Relaxed structures: TaIr3

In TaIr3, every Ir atom was replaced by Co, Zn, Rh or Pt. Each began in the structure of TaIr3, and the atoms and the lattice relaxed within its symmetry.

TaIr3 (I4/mmm), relaxed in PBEsol:
{"group": "I4/mmm", "cell": {"a": 3.886, "c": 15.558}, "sites": [["Ir", "4c", 0, 0.5, 0], ["Ir", "4d", 0, 0.5, 0.25], ["Ir", "4e", 0, 0, 0.3764], ["Ta", "4e", 0, 0, 0.1259]]}

TaIr3 (I4/mmm), relaxed in HSEsol:
{"group": "I4/mmm", "cell": {"a": 3.868, "c": 15.448}, "sites": [["Ir", "4c", 0, 0.5, 0], ["Ir", "4d", 0, 0.5, 0.25], ["Ir", "4e", 0, 0, 0.3766], ["Ta", "4e", 0, 0, 0.1264]]}

TaCo3 (I4/mmm), relaxed in PBEsol:
{"group": "I4/mmm", "cell": {"a": 3.599, "c": 14.341}, "sites": [["Co", "4c", 0, 0.5, 0], ["Co", "4d", 0, 0.5, 0.25], ["Co", "4e", 0, 0, 0.376], ["Ta", "4e", 0, 0, 0.1253]]}

TaCo3 (I4/mmm), relaxed in HSEsol (doubtful: a missing or small moment may come from starting with too little spin, or none):
{"group": "I4/mmm", "cell": {"a": 3.571, "c": 14.205}, "sites": [["Co", "4c", 0, 0.5, 0], ["Co", "4d", 0, 0.5, 0.25], ["Co", "4e", 0, 0, 0.3769], ["Ta", "4e", 0, 0, 0.1267]]}

TaZn3 (I4/mmm), relaxed in r2SCAN:
{"group": "I4/mmm", "cell": {"a": 3.93, "c": 15.411}, "sites": [["Ta", "4e", 0, 0, 0.121], ["Zn", "4c", 0, 0.5, 0], ["Zn", "4d", 0, 0.5, 0.25], ["Zn", "4e", 0, 0, 0.3673]]}

TaZn3 (I4/mmm), relaxed in HSEsol:
{"group": "I4/mmm", "cell": {"a": 3.927, "c": 15.307}, "sites": [["Ta", "4e", 0, 0, 0.121], ["Zn", "4c", 0, 0.5, 0], ["Zn", "4d", 0, 0.5, 0.25], ["Zn", "4e", 0, 0, 0.3676]]}

TaRh3 (I4/mmm), relaxed in PBEsol:
{"group": "I4/mmm", "cell": {"a": 3.858, "c": 15.343}, "sites": [["Rh", "4c", 0, 0.5, 0], ["Rh", "4d", 0, 0.5, 0.25], ["Rh", "4e", 0, 0, 0.3763], ["Ta", "4e", 0, 0, 0.1262]]}

TaRh3 (I4/mmm), relaxed in r2SCAN:
{"group": "I4/mmm", "cell": {"a": 3.876, "c": 15.417}, "sites": [["Rh", "4c", 0, 0.5, 0], ["Rh", "4d", 0, 0.5, 0.25], ["Rh", "4e", 0, 0, 0.3765], ["Ta", "4e", 0, 0, 0.1265]]}

TaRh3 (I4/mmm), relaxed in HSEsol:
{"group": "I4/mmm", "cell": {"a": 3.828, "c": 15.29}, "sites": [["Rh", "4c", 0, 0.5, 0], ["Rh", "4d", 0, 0.5, 0.25], ["Rh", "4e", 0, 0, 0.3768], ["Ta", "4e", 0, 0, 0.1267]]}

TaPt3 (I4/mmm), relaxed in PBEsol:
{"group": "I4/mmm", "cell": {"a": 3.907, "c": 16.157}, "sites": [["Pt", "4c", 0, 0.5, 0], ["Pt", "4d", 0, 0.5, 0.25], ["Pt", "4e", 0, 0, 0.3815], ["Ta", "4e", 0, 0, 0.1297]]}

TaPt3 (I4/mmm), relaxed in r2SCAN:
{"group": "I4/mmm", "cell": {"a": 3.922, "c": 16.267}, "sites": [["Pt", "4c", 0, 0.5, 0], ["Pt", "4d", 0, 0.5, 0.25], ["Pt", "4e", 0, 0, 0.382], ["Ta", "4e", 0, 0, 0.1301]]}

TaPt3 (I4/mmm), relaxed in HSE06:
{"group": "I4/mmm", "cell": {"a": 3.911, "c": 16.246}, "sites": [["Pt", "4c", 0, 0.5, 0], ["Pt", "4d", 0, 0.5, 0.25], ["Pt", "4e", 0, 0, 0.3824], ["Ta", "4e", 0, 0, 0.1305]]}

TaPt3 (I4/mmm), relaxed in HSEsol:
{"group": "I4/mmm", "cell": {"a": 3.885, "c": 16.125}, "sites": [["Pt", "4c", 0, 0.5, 0], ["Pt", "4d", 0, 0.5, 0.25], ["Pt", "4e", 0, 0, 0.3823], ["Ta", "4e", 0, 0, 0.1304]]}

TaCo3 (I4/mmm), held on the lattice of TaIr3, spin-polarized, relaxed in PBEsol:
{"group": "I4/mmm", "cell": {"a": 3.886, "c": 15.558}, "sites": [["Co", "4c", 0, 0.5, 0], ["Co", "4d", 0, 0.5, 0.25], ["Co", "4e", 0, 0, 0.3771], ["Ta", "4e", 0, 0, 0.1213]]}

TaCo3 (I4/mmm), held on the lattice of TaIr3, spin-polarized, relaxed in r2SCAN:
{"group": "I4/mmm", "cell": {"a": 3.902, "c": 15.616}, "sites": [["Co", "4c", 0, 0.5, 0], ["Co", "4d", 0, 0.5, 0.25], ["Co", "4e", 0, 0, 0.3801], ["Ta", "4e", 0, 0, 0.1139]]}
